Relaxed structures: NaLiS

In NaLiS, every Li atom was replaced by K or Ag. Each began in the structure of NaLiS, and the atoms and the lattice relaxed within its symmetry.

NaLiS (F-43m), relaxed in r2SCAN (VASP):
{"group": "F-43m", "cell": {"a": 6.155}, "sites": [["Li", "4b", 0, 0, 0.5], ["Na", "4a", 0, 0, 0], ["S", "4c", 0.25, 0.25, 0.25]]}

NaLiS (F-43m), relaxed in LDA (ABINIT):
{"group": "F-43m", "cell": {"a": 6.05}, "sites": [["Li", "4b", 0, 0, 0.5], ["Na", "4a", 0, 0, 0], ["S", "4c", 0.25, 0.25, 0.25]]}

NaKS (F-43m), relaxed in PBEsol (Quantum ESPRESSO):
{"group": "F-43m", "cell": {"a": 6.976}, "sites": [["K", "4b", 0, 0, 0.5], ["Na", "4a", 0, 0, 0], ["S", "4c", 0.25, 0.25, 0.25]]}

NaKS (F-43m), relaxed in LDA (ABINIT):
{"group": "F-43m", "cell": {"a": 6.847}, "sites": [["K", "4b", 0, 0, 0.5], ["Na", "4a", 0, 0, 0], ["S", "4c", 0.25, 0.25, 0.25]]}

NaAgS (F-43m), relaxed in LDA (ABINIT):
{"group": "F-43m", "cell": {"a": 6.103}, "sites": [["Ag", "4b", 0, 0, 0.5], ["Na", "4a", 0, 0, 0], ["S", "4c", 0.25, 0.25, 0.25]]}
